Relaxed structures: CrVS4

Biaxial strain was applied to CrVS4 in the (0001) plane. Positive strain is tensile. The atoms and the rest of the lattice relaxed, so that the only stress is the imposed one.

CrVS4 (P-6m2), -1.5% biaxial strain in the (0001) plane, spin-polarized, relaxed in PBE+D3(BJ) (GPAW):
{"group": "P-6m2", "cell": {"a": 3.027, "c": 11.758}, "sites": [["Cr", "1c", "1/3", "2/3", 0], ["S", "2g", 0, 0, 0.1245], ["S", "2h", "1/3", "2/3", 0.3708], ["V", "1b", 0, 0, 0.5]]}

CrVS4 (P-6m2), -0.75% biaxial strain in the (0001) plane, spin-polarized, relaxed in PBE+D3(BJ) (GPAW):
{"group": "P-6m2", "cell": {"a": 3.05, "c": 11.722}, "sites": [["Cr", "1c", "1/3", "2/3", 0], ["S", "2g", 0, 0, 0.1244], ["S", "2h", "1/3", "2/3", 0.371], ["V", "1b", 0, 0, 0.5]]}

CrVS4 (P-6m2), +0.75% biaxial strain in the (0001) plane, spin-polarized, relaxed in PBE+D3(BJ) (GPAW):
{"group": "P-6m2", "cell": {"a": 3.097, "c": 11.65}, "sites": [["Cr", "1c", "1/3", "2/3", 0], ["S", "2g", 0, 0, 0.1241], ["S", "2h", "1/3", "2/3", 0.3713], ["V", "1b", 0, 0, 0.5]]}

CrVS4 (P-6m2), +1.5% biaxial strain in the (0001) plane, spin-polarized, relaxed in PBE+D3(BJ) (GPAW):
{"group": "P-6m2", "cell": {"a": 3.12, "c": 11.612}, "sites": [["Cr", "1c", "1/3", "2/3", 0], ["S", "2g", 0, 0, 0.124], ["S", "2h", "1/3", "2/3", 0.3715], ["V", "1b", 0, 0, 0.5]]}

CrVS4 (P-6m2), +1.5% biaxial strain in the (0001) plane, other dimensions held, spin-polarized, relaxed in PBE+D3(BJ) (GPAW):
{"group": "P-6m2", "cell": {"a": 3.12, "c": 11.684}, "sites": [["Cr", "1c", "1/3", "2/3", 0], ["S", "2g", 0, 0, 0.1233], ["S", "2h", "1/3", "2/3", 0.3721], ["V", "1b", 0, 0, 0.5]]}
